Relaxed structures: Bi4Se3

In Bi4Se3, one Bi atom in 16 (6-fold site) was replaced by Cr, Zr or Rh. All runs used one cell of 28 atoms, in which the atoms and the lattice relaxed.

Bi4Se3 (R-3m), relaxed in optPBE-vdW (VASP):
{"group": "R-3m", "cell": {"a": 4.348, "c": 41.145}, "sites": [["Bi", "6c", 0, 0, 0.1456], ["Bi", "6c", 0, 0, 0.2876], ["Se", "3a", 0, 0, 0], ["Se", "6c", 0, 0, 0.416]]}

Cr substituting for Bi (6-fold site) in Bi4Se3 (R-3m), 1 in 16, spin-polarized, relaxed in r2SCAN+D3(BJ) (our DFT code):
{"group": "R3m", "cell": {"a": 8.412, "c": 41.033}, "sites": [["Bi", "3a", 0, 0, 0.1452], ["Bi", "3a", 0, 0, 0.7109], ["Bi", "3a", 0, 0, 0.857], ["Bi", "9b", 0.0021, 0.501, 0.8557], ["Bi", "9b", 0.1676, 0.3353, 0.6203], ["Bi", "9b", 0.1679, 0.3357, 0.4797], ["Bi", "9b", 0.1693, 0.3385, 0.0434], ["Cr", "3a", 0, 0, 0.2921], ["Se", "3a", 0, 0, 0.4156], ["Se", "3a", 0, 0, 0.5838], ["Se", "3a", 0, 0, 0.9997], ["Se", "9b", 0.009, 0.5045, 0.414], ["Se", "9b", 0.0313, 0.5157, 0.9967], ["Se", "9b", 0.1828, 0.3656, 0.9221]]}

Cr substituting for Bi (6-fold site) in Bi4Se3 (R-3m), 1 in 16, spin-polarized, relaxed in rVV10 (our DFT code):
{"group": "R3m", "cell": {"a": 8.635, "c": 40.375}, "sites": [["Bi", "3a", 0, 0, 0.1422], ["Bi", "3a", 0, 0, 0.2883], ["Bi", "3a", 0, 0, 0.8557], ["Bi", "9b", 0.0016, 0.5008, 0.714], ["Bi", "9b", 0.0031, 0.5015, 0.854], ["Bi", "9b", 0.0051, 0.5026, 0.2887], ["Bi", "9b", 0.1682, 0.3364, 0.4773], ["Cr", "3a", 0, 0, 0.7088], ["Se", "3a", 0, 0, 0.0003], ["Se", "3a", 0, 0, 0.418], ["Se", "3a", 0, 0, 0.5821], ["Se", "9b", 0.0384, 0.5192, 0.4129], ["Se", "9b", 0.1721, 0.3442, 0.9173], ["Se", "9b", 0.1846, 0.3692, 0.3374]]}

Cr substituting for Bi (6-fold site) in Bi4Se3 (R-3m), 1 in 16, spin-polarized, relaxed in optPBE-vdW (VASP):
{"group": "R3m", "cell": {"a": 8.558, "c": 41.484}, "sites": [["Bi", "3a", 0, 0, 0.1431], ["Bi", "3a", 0, 0, 0.289], ["Bi", "3a", 0, 0, 0.8548], ["Bi", "9b", 0.0018, 0.5009, 0.7131], ["Bi", "9b", 0.0022, 0.5011, 0.8538], ["Bi", "9b", 0.0052, 0.5026, 0.2897], ["Bi", "9b", 0.1677, 0.3354, 0.4776], ["Cr", "3a", 0, 0, 0.708], ["Se", "3a", 0, 0, 0.0003], ["Se", "3a", 0, 0, 0.4165], ["Se", "3a", 0, 0, 0.584], ["Se", "9b", 0.0357, 0.5179, 0.4113], ["Se", "9b", 0.1712, 0.3424, 0.919], ["Se", "9b", 0.1834, 0.3667, 0.337]]}

Cr substituting for Bi (6-fold site) in Bi4Se3 (R-3m), 1 in 16, spin-polarized, relaxed in r2SCAN+rVV10 (our DFT code):
{"group": "R3m", "cell": {"a": 8.419, "c": 40.968}, "sites": [["Bi", "3a", 0, 0, 0.1452], ["Bi", "3a", 0, 0, 0.711], ["Bi", "3a", 0, 0, 0.8571], ["Bi", "9b", 0.0021, 0.5011, 0.8557], ["Bi", "9b", 0.1676, 0.3352, 0.6202], ["Bi", "9b", 0.1679, 0.3358, 0.4796], ["Bi", "9b", 0.1692, 0.3385, 0.0435], ["Cr", "3a", 0, 0, 0.2921], ["Se", "3a", 0, 0, 0.4158], ["Se", "3a", 0, 0, 0.5836], ["Se", "3a", 0, 0, 0.9997], ["Se", "9b", 0.009, 0.5045, 0.4142], ["Se", "9b", 0.0313, 0.5157, 0.9967], ["Se", "9b", 0.1829, 0.3658, 0.9219]]}

Zr substituting for Bi (6-fold site) in Bi4Se3 (R-3m), 1 in 16, relaxed in r2SCAN+D3(BJ) (our DFT code):
{"group": "R3m", "cell": {"a": 8.547, "c": 40.454}, "sites": [["Bi", "3a", 0, 0, 0.1452], ["Bi", "3a", 0, 0, 0.7132], ["Bi", "3a", 0, 0, 0.8542], ["Bi", "9b", 0.0001, 0.5, 0.1453], ["Bi", "9b", 0.0002, 0.5001, 0.8541], ["Bi", "9b", 0.001, 0.5005, 0.2878], ["Bi", "9b", 0.1672, 0.3343, 0.0452], ["Se", "3a", 0, 0, 0.4149], ["Se", "3a", 0, 0, 0.5852], ["Se", "3a", 0, 0, 0.9998], ["Se", "9b", 0.0077, 0.5039, 0.4148], ["Se", "9b", 0.0263, 0.5132, 0.9973], ["Se", "9b", 0.1794, 0.3588, 0.9212], ["Zr", "3a", 0, 0, 0.2905]]}

Zr substituting for Bi (6-fold site) in Bi4Se3 (R-3m), 1 in 16, relaxed in rVV10 (our DFT code):
{"group": "R3m", "cell": {"a": 8.729, "c": 40.279}, "sites": [["Bi", "3a", 0, 0, 0.1449], ["Bi", "3a", 0, 0, 0.2861], ["Bi", "3a", 0, 0, 0.8555], ["Bi", "9b", 0.0004, 0.5002, 0.2872], ["Bi", "9b", 0.0007, 0.5003, 0.855], ["Bi", "9b", 0.167, 0.3341, 0.0466], ["Bi", "9b", 0.1671, 0.3341, 0.4786], ["Se", "3a", 0, 0, 0.0004], ["Se", "3a", 0, 0, 0.4169], ["Se", "3a", 0, 0, 0.583], ["Se", "9b", 0.0286, 0.5143, 0.414], ["Se", "9b", 0.1702, 0.3404, 0.9166], ["Se", "9b", 0.1799, 0.3598, 0.3364], ["Zr", "3a", 0, 0, 0.7101]]}

Zr substituting for Bi (6-fold site) in Bi4Se3 (R-3m), 1 in 16, relaxed in optPBE-vdW (VASP):
{"group": "R3m", "cell": {"a": 8.682, "c": 41.105}, "sites": [["Bi", "3a", 0, 0, 0.1451], ["Bi", "3a", 0, 0, 0.7134], ["Bi", "3a", 0, 0, 0.854], ["Bi", "9b", 0.0002, 0.5001, 0.8541], ["Bi", "9b", 0.0002, 0.5001, 0.1452], ["Bi", "9b", 0.0011, 0.5006, 0.2878], ["Bi", "9b", 0.1671, 0.3341, 0.0453], ["Se", "3a", 0, 0, 0.4152], ["Se", "3a", 0, 0, 0.5849], ["Se", "3a", 0, 0, 0.9997], ["Se", "9b", 0.0071, 0.5035, 0.4152], ["Se", "9b", 0.0267, 0.5133, 0.9971], ["Se", "9b", 0.1806, 0.3613, 0.9211], ["Zr", "3a", 0, 0, 0.2905]]}

Zr substituting for Bi (6-fold site) in Bi4Se3 (R-3m), 1 in 16, relaxed in r2SCAN+rVV10 (our DFT code):
{"group": "R3m", "cell": {"a": 8.556, "c": 40.358}, "sites": [["Bi", "3a", 0, 0, 0.1457], ["Bi", "3a", 0, 0, 0.2868], ["Bi", "3a", 0, 0, 0.8549], ["Bi", "9b", 0, 0.5, 0.8548], ["Bi", "9b", 0.0009, 0.5005, 0.288], ["Bi", "9b", 0.1668, 0.3336, 0.4791], ["Bi", "9b", 0.1671, 0.3343, 0.0456], ["Se", "3a", 0, 0, 0.0002], ["Se", "3a", 0, 0, 0.415], ["Se", "3a", 0, 0, 0.5848], ["Se", "9b", 0.0257, 0.5128, 0.4124], ["Se", "9b", 0.1705, 0.341, 0.9182], ["Se", "9b", 0.1798, 0.3597, 0.3361], ["Zr", "3a", 0, 0, 0.7096]]}

Rh substituting for Bi (6-fold site) in Bi4Se3 (R-3m), 1 in 16, relaxed in r2SCAN+D3(BJ) (our DFT code):
{"group": "R3m", "cell": {"a": 8.499, "c": 39.696}, "sites": [["Bi", "3a", 0, 0, 0.1402], ["Bi", "3a", 0, 0, 0.289], ["Bi", "3a", 0, 0, 0.8551], ["Bi", "9b", 0.0027, 0.5014, 0.714], ["Bi", "9b", 0.0053, 0.5027, 0.8521], ["Bi", "9b", 0.0075, 0.5037, 0.2898], ["Bi", "9b", 0.1689, 0.3379, 0.477], ["Rh", "3a", 0, 0, 0.7087], ["Se", "3a", 0, 0, 0.0003], ["Se", "3a", 0, 0, 0.4168], ["Se", "3a", 0, 0, 0.5833], ["Se", "9b", 0.045, 0.5225, 0.4118], ["Se", "9b", 0.1748, 0.3495, 0.919], ["Se", "9b", 0.1891, 0.3782, 0.3385]]}

Rh substituting for Bi (6-fold site) in Bi4Se3 (R-3m), 1 in 16, relaxed in rVV10 (our DFT code):
{"group": "R3m", "cell": {"a": 8.688, "c": 39.629}, "sites": [["Bi", "3a", 0, 0, 0.2116], ["Bi", "3a", 0, 0, 0.3597], ["Bi", "3a", 0, 0, 0.644], ["Bi", "9b", 0.0048, 0.5024, 0.3565], ["Bi", "9b", 0.1678, 0.3356, 0.1189], ["Bi", "9b", 0.169, 0.338, 0.9802], ["Bi", "9b", 0.1701, 0.3401, 0.5445], ["Rh", "3a", 0, 0, 0.7905], ["Se", "3a", 0, 0, 0.082], ["Se", "3a", 0, 0, 0.4999], ["Se", "3a", 0, 0, 0.9184], ["Se", "9b", 0.0153, 0.5077, 0.9161], ["Se", "9b", 0.0443, 0.5221, 0.4948], ["Se", "9b", 0.1895, 0.3789, 0.4203]]}

Rh substituting for Bi (6-fold site) in Bi4Se3 (R-3m), 1 in 16, relaxed in optPBE-vdW (VASP):
{"group": "R3m", "cell": {"a": 8.637, "c": 40.327}, "sites": [["Bi", "3a", 0, 0, 0.1407], ["Bi", "3a", 0, 0, 0.2888], ["Bi", "3a", 0, 0, 0.855], ["Bi", "9b", 0.0024, 0.5012, 0.7139], ["Bi", "9b", 0.0043, 0.5021, 0.8524], ["Bi", "9b", 0.0074, 0.5037, 0.2898], ["Bi", "9b", 0.1689, 0.3377, 0.4768], ["Rh", "3a", 0, 0, 0.7089], ["Se", "3a", 0, 0, 0.0003], ["Se", "3a", 0, 0, 0.4169], ["Se", "3a", 0, 0, 0.5831], ["Se", "9b", 0.0455, 0.5227, 0.4119], ["Se", "9b", 0.1741, 0.3482, 0.9186], ["Se", "9b", 0.1893, 0.3785, 0.3387]]}

Rh substituting for Bi (6-fold site) in Bi4Se3 (R-3m), 1 in 16, relaxed in r2SCAN+rVV10 (our DFT code):
{"group": "R3m", "cell": {"a": 8.508, "c": 39.608}, "sites": [["Bi", "3a", 0, 0, 0.14], ["Bi", "3a", 0, 0, 0.2891], ["Bi", "3a", 0, 0, 0.8551], ["Bi", "9b", 0.0028, 0.5014, 0.7141], ["Bi", "9b", 0.0055, 0.5027, 0.8521], ["Bi", "9b", 0.0075, 0.5038, 0.2897], ["Bi", "9b", 0.1689, 0.3379, 0.477], ["Rh", "3a", 0, 0, 0.7088], ["Se", "3a", 0, 0, 0.0003], ["Se", "3a", 0, 0, 0.4169], ["Se", "3a", 0, 0, 0.5831], ["Se", "9b", 0.0455, 0.5227, 0.4119], ["Se", "9b", 0.1748, 0.3497, 0.9188], ["Se", "9b", 0.1892, 0.3784, 0.3385]]}

Rh substituting for Bi (6-fold site) in Bi4Se3 (R-3m), 1 in 16, relaxed in HSE06+D3(BJ) (our DFT code):
{"group": "R3m", "cell": {"a": 8.373, "c": 38.297}, "sites": [["Bi", "3a", 0, 0, 0.1383], ["Bi", "3a", 0, 0, 0.2897], ["Bi", "3a", 0, 0, 0.8568], ["Bi", "9b", 0.0029, 0.5015, 0.7147], ["Bi", "9b", 0.0067, 0.5034, 0.2887], ["Bi", "9b", 0.0076, 0.5038, 0.8527], ["Bi", "9b", 0.1695, 0.339, 0.4767], ["Rh", "3a", 0, 0, 0.7094], ["Se", "3a", 0, 0, 0.0001], ["Se", "3a", 0, 0, 0.419], ["Se", "3a", 0, 0, 0.5807], ["Se", "9b", 0.045, 0.5225, 0.4136], ["Se", "9b", 0.1749, 0.3497, 0.917], ["Se", "9b", 0.1875, 0.3751, 0.3385]]}
